Relaxed structures: Li2BaTa2O7

A uniaxial stress strained Li2BaTa2O7 along [110]. Positive strain is tensile. Indices refer to the conventional cell of the ordered crystal (I4/mmm). The atoms and the rest of the lattice relaxed, so that the only stress is the imposed one.

Li2BaTa2O7 (I4/mmm), relaxed in r2SCAN (VASP):
{"group": "I4/mmm", "cell": {"a": 3.993, "c": 18.121}, "sites": [["Ba", "2a", 0, 0, 0], ["Li", "4d", 0, 0.5, 0.25], ["O", "2b", 0, 0, 0.5], ["O", "4e", 0, 0, 0.2779], ["O", "8g", 0, 0.5, 0.1109], ["Ta", "4e", 0, 0, 0.3808]]}

Li2BaTa2O7 (I4/mmm), -1.5% uniaxial strain along [110], relaxed in r2SCAN (VASP):
{"group": "Fmmm", "cell": {"a": 5.562, "b": 5.672, "c": 18.267}, "sites": [["Ba", "4a", 0, 0, 0], ["Li", "8f", 0.25, 0.25, 0.25], ["O", "4b", 0, 0, 0.5], ["O", "8i", 0, 0, 0.2788], ["O", "16j", 0.25, 0.25, 0.1103], ["Ta", "8i", 0, 0, 0.381]]}

Li2BaTa2O7 (I4/mmm), -1.5% uniaxial strain along [110], relaxed in PBEsol (VASP):
{"group": "Fmmm", "cell": {"a": 5.546, "b": 5.66, "c": 18.284}, "sites": [["Ba", "4a", 0, 0, 0], ["Li", "8f", 0.25, 0.25, 0.25], ["O", "4b", 0, 0, 0.5], ["O", "8i", 0, 0, 0.2799], ["O", "16j", 0.25, 0.25, 0.1088], ["Ta", "8i", 0, 0, 0.3823]]}

Li2BaTa2O7 (I4/mmm), -0.75% uniaxial strain along [110], relaxed in r2SCAN (VASP):
{"group": "Fmmm", "cell": {"a": 5.604, "b": 5.659, "c": 18.196}, "sites": [["Ba", "4a", 0, 0, 0], ["Li", "8f", 0.25, 0.25, 0.25], ["O", "4b", 0, 0, 0.5], ["O", "8i", 0, 0, 0.2784], ["O", "16j", 0.25, 0.25, 0.1106], ["Ta", "8i", 0, 0, 0.3809]]}

Li2BaTa2O7 (I4/mmm), -0.75% uniaxial strain along [110], relaxed in PBEsol (VASP):
{"group": "Fmmm", "cell": {"a": 5.589, "b": 5.645, "c": 18.222}, "sites": [["Ba", "4a", 0, 0, 0], ["Li", "8f", 0.25, 0.25, 0.25], ["O", "4b", 0, 0, 0.5], ["O", "8i", 0, 0, 0.2795], ["O", "16j", 0.25, 0.25, 0.109], ["Ta", "8i", 0, 0, 0.3823]]}

Li2BaTa2O7 (I4/mmm), +0.75% uniaxial strain along [110], relaxed in r2SCAN (VASP):
{"group": "Fmmm", "cell": {"a": 5.634, "b": 5.689, "c": 18.055}, "sites": [["Ba", "4a", 0, 0, 0], ["Li", "8f", 0.25, 0.25, 0.25], ["O", "4b", 0, 0, 0.5], ["O", "8i", 0, 0, 0.2775], ["O", "16j", 0.25, 0.25, 0.1111], ["Ta", "8i", 0, 0, 0.3806]]}

Li2BaTa2O7 (I4/mmm), +0.75% uniaxial strain along [110], relaxed in PBEsol (VASP):
{"group": "Fmmm", "cell": {"a": 5.617, "b": 5.673, "c": 18.099}, "sites": [["Ba", "4a", 0, 0, 0], ["Li", "8f", 0.25, 0.25, 0.25], ["O", "4b", 0, 0, 0.5], ["O", "8i", 0, 0, 0.2787], ["O", "16j", 0.25, 0.25, 0.1095], ["Ta", "8i", 0, 0, 0.382]]}

Li2BaTa2O7 (I4/mmm), +1.5% uniaxial strain along [110], relaxed in r2SCAN (VASP):
{"group": "Fmmm", "cell": {"a": 5.622, "b": 5.731, "c": 17.991}, "sites": [["Ba", "4a", 0, 0, 0], ["Li", "8f", 0.25, 0.25, 0.25], ["O", "4b", 0, 0, 0.5], ["O", "8i", 0, 0, 0.2771], ["O", "16j", 0.25, 0.25, 0.1114], ["Ta", "8i", 0, 0, 0.3805]]}

Li2BaTa2O7 (I4/mmm), +1.5% uniaxial strain along [110], relaxed in PBEsol (VASP):
{"group": "Fmmm", "cell": {"a": 5.603, "b": 5.715, "c": 18.039}, "sites": [["Ba", "4a", 0, 0, 0], ["Li", "8f", 0.25, 0.25, 0.25], ["O", "4b", 0, 0, 0.5], ["O", "8i", 0, 0, 0.2783], ["O", "16j", 0.25, 0.25, 0.1097], ["Ta", "8i", 0, 0, 0.3819]]}

Li2BaTa2O7 (I4/mmm), +1.5% uniaxial strain along [110], other dimensions held, relaxed in r2SCAN (VASP):
{"group": "Fmmm", "cell": {"a": 5.646, "b": 5.731, "c": 18.133}, "sites": [["Ba", "4a", 0, 0, 0], ["Li", "8f", 0.25, 0.25, 0.25], ["O", "4b", 0, 0, 0.5], ["O", "8i", 0, 0, 0.2785], ["O", "16j", 0.25, 0.25, 0.1107], ["Ta", "8i", 0, 0, 0.3813]]}

Li2BaTa2O7 (I4/mmm), +1.5% uniaxial strain along [110], other dimensions held, relaxed in PBEsol (VASP):
{"group": "Fmmm", "cell": {"a": 5.631, "b": 5.715, "c": 18.16}, "sites": [["Ba", "4a", 0, 0, 0], ["Li", "8f", 0.25, 0.25, 0.25], ["O", "4b", 0, 0, 0.5], ["O", "8i", 0, 0, 0.2796], ["O", "16j", 0.25, 0.25, 0.1091], ["Ta", "8i", 0, 0, 0.3826]]}
